Relaxed structures: Al2CS

In Al2CS, one Al atom in 18 (4-fold site) was replaced by Si, Ga or Sn. All runs used one cell of 36 atoms, in which the atoms and the lattice relaxed.

Si substituting for Al (4-fold site) in Al2CS (P3m1), 1 in 18, relaxed in PBEsol (GPAW):
{"group": "R3m", "cell": {"a": 10.291, "c": 18.064}, "sites": [["Al", "3a", 0, 0, 0.2001], ["Al", "3a", 0, 0, 0.867], ["Al", "9b", 0.1077, 0.5539, 0.0756], ["Al", "9b", 0.1108, 0.2217, 0.0742], ["Al", "9b", 0.1109, 0.2218, 0.7422], ["Al", "18c", 0.0011, 0.3321, 0.1999], ["C", "3a", 0, 0, 0.0944], ["C", "3a", 0, 0, 0.4336], ["C", "3a", 0, 0, 0.7612], ["C", "18c", 0.0006, 0.3338, 0.7607], ["S", "9b", 0.1082, 0.2164, 0.5972], ["S", "9b", 0.1106, 0.2212, 0.2674], ["S", "9b", 0.1109, 0.5554, 0.5993], ["Si", "3a", 0, 0, 0.5328]]}

Ga substituting for Al (4-fold site) in Al2CS (P3m1), 1 in 18, relaxed in PBEsol (GPAW) (doubtful):
{"group": "R3m", "cell": {"a": 10.316, "c": 18.1}, "sites": [["Al", "3a", 0, 0, 0.2002], ["Al", "3a", 0, 0, 0.8671], ["Al", "9b", 0.1092, 0.5546, 0.074], ["Al", "9b", 0.111, 0.5555, 0.7422], ["Al", "9b", 0.1111, 0.2222, 0.7422], ["Al", "18c", 0.0009, 0.3335, 0.5337], ["C", "3a", 0, 0, 0.0947], ["C", "3a", 0, 0, 0.4232], ["C", "3a", 0, 0, 0.7615], ["C", "18c", 0, 0.3334, 0.4281], ["Ga", "3a", 0, 0, 0.5313], ["S", "9b", 0.1088, 0.5544, 0.2669], ["S", "9b", 0.1107, 0.5554, 0.9323], ["S", "9b", 0.1111, 0.5555, 0.5995]]}

Sn substituting for Al (4-fold site) in Al2CS (P3m1), 1 in 18, spin-polarized, relaxed in PBEsol (GPAW):
{"group": "R3m", "cell": {"a": 10.336, "c": 18.262}, "sites": [["Al", "3a", 0, 0, 0.2003], ["Al", "3a", 0, 0, 0.8687], ["Al", "9b", 0.1048, 0.5524, 0.0694], ["Al", "9b", 0.1108, 0.5554, 0.7429], ["Al", "9b", 0.1111, 0.2221, 0.7443], ["Al", "18c", 0.0004, 0.3364, 0.2007], ["C", "3a", 0, 0, 0.0955], ["C", "3a", 0, 0, 0.4089], ["C", "3a", 0, 0, 0.7638], ["C", "18c", 0.0002, 0.3326, 0.4291], ["S", "9b", 0.0973, 0.5486, 0.2728], ["S", "9b", 0.1094, 0.5547, 0.9308], ["S", "9b", 0.1098, 0.5549, 0.5993], ["Sn", "3a", 0, 0, 0.5258]]}
